Relaxed structures: InAl5P6

The amount of C in InAl5P6 was varied, by putting it in place of one P atom (site 3 of 6) in cells of 48 and 12 atoms. In each cell the atoms and the lattice relaxed.

InAl5P6 (P3m1), relaxed in r2SCAN (GPAW):
{"group": "P3m1", "cell": {"a": 3.923, "c": 19.245}, "sites": [["Al", "1a", 0, 0, 0.0064], ["Al", "1a", 0, 0, 0.4968], ["Al", "1b", "1/3", "2/3", 0.3333], ["Al", "1c", "2/3", "1/3", 0.17], ["Al", "1c", "2/3", "1/3", 0.6599], ["In", "1b", "1/3", "2/3", 0.8345], ["P", "1a", 0, 0, 0.1299], ["P", "1a", 0, 0, 0.6201], ["P", "1b", "1/3", "2/3", 0.4567], ["P", "1b", "1/3", "2/3", 0.9669], ["P", "1c", "2/3", "1/3", 0.2933], ["P", "1c", "2/3", "1/3", 0.7822]]}

C substituting for P (site 3 of 6) in InAl5P6 (P3m1), 4.17% C, spin-polarized, relaxed in PBEsol (VASP):
{"group": "P3m1", "cell": {"a": 7.749, "c": 19.132}, "sites": [["Al", "1a", 0, 0, 0.0075], ["Al", "1a", 0, 0, 0.5138], ["Al", "1b", "1/3", "2/3", 0.1721], ["Al", "1b", "1/3", "2/3", 0.6549], ["Al", "1c", "2/3", "1/3", 0.3356], ["Al", "3d", 0.0028, 0.5014, 0.4985], ["Al", "3d", 0.1655, 0.331, 0.337], ["Al", "3d", 0.2873, 0.1436, 0.6505], ["Al", "3d", 0.3335, 0.1668, 0.1716], ["Al", "3d", 0.5013, 0.0026, 0.0064], ["C", "1a", 0, 0, 0.6184], ["In", "1c", "2/3", "1/3", 0.8272], ["In", "3d", 0.1656, 0.3313, 0.8354], ["P", "1a", 0, 0, 0.1305], ["P", "1b", "1/3", "2/3", 0.2962], ["P", "1b", "1/3", "2/3", 0.7797], ["P", "1c", "2/3", "1/3", 0.4584], ["P", "1c", "2/3", "1/3", 0.9613], ["P", "3d", 0.1628, 0.3257, 0.4604], ["P", "3d", 0.1666, 0.3333, 0.9667], ["P", "3d", 0.3264, 0.1632, 0.7756], ["P", "3d", 0.3332, 0.1666, 0.2945], ["P", "3d", 0.5002, 0.0003, 0.1298], ["P", "3d", 0.503, 0.0059, 0.6217]]}

C substituting for P (site 3 of 6) in InAl5P6 (P3m1), 16.7% C, relaxed in PBEsol (VASP):
12
Lattice="3.2829 -1.8954 0 -3.2829 -1.8954 0 0 0 -18.8882" pbc="T T T"
P -1.094 -1.895 -18.15
In -1.094 -1.895 -15.627
P 1.094 -1.895 -14.475
Al 1.094 -1.895 -12.054
C 0 0 -11.743
Al 0 0 -9.766
P -1.094 -1.895 -8.836
Al -1.094 -1.895 -6.486
P 1.094 -1.895 -5.644
Al 1.094 -1.895 -3.288
P 0 0 -2.45
Al 0 0 -0.089

C substituting for P (site 3 of 6) in InAl5P6 (P3m1), 16.7% C, relaxed in r2SCAN (GPAW):
12
Lattice="3.297 -1.9035 0 -3.297 -1.9035 0 0 0 -18.9169" pbc="T T T"
P -1.099 -1.904 -18.19
In -1.099 -1.904 -15.654
P 1.099 -1.904 -14.519
Al 1.099 -1.904 -12.096
C 0 0 -11.74
Al 0 0 -9.761
P -1.099 -1.904 -8.839
Al -1.099 -1.904 -6.486
P 1.099 -1.904 -5.65
Al 1.099 -1.904 -3.289
P 0 0 -2.458
Al 0 0 -0.092
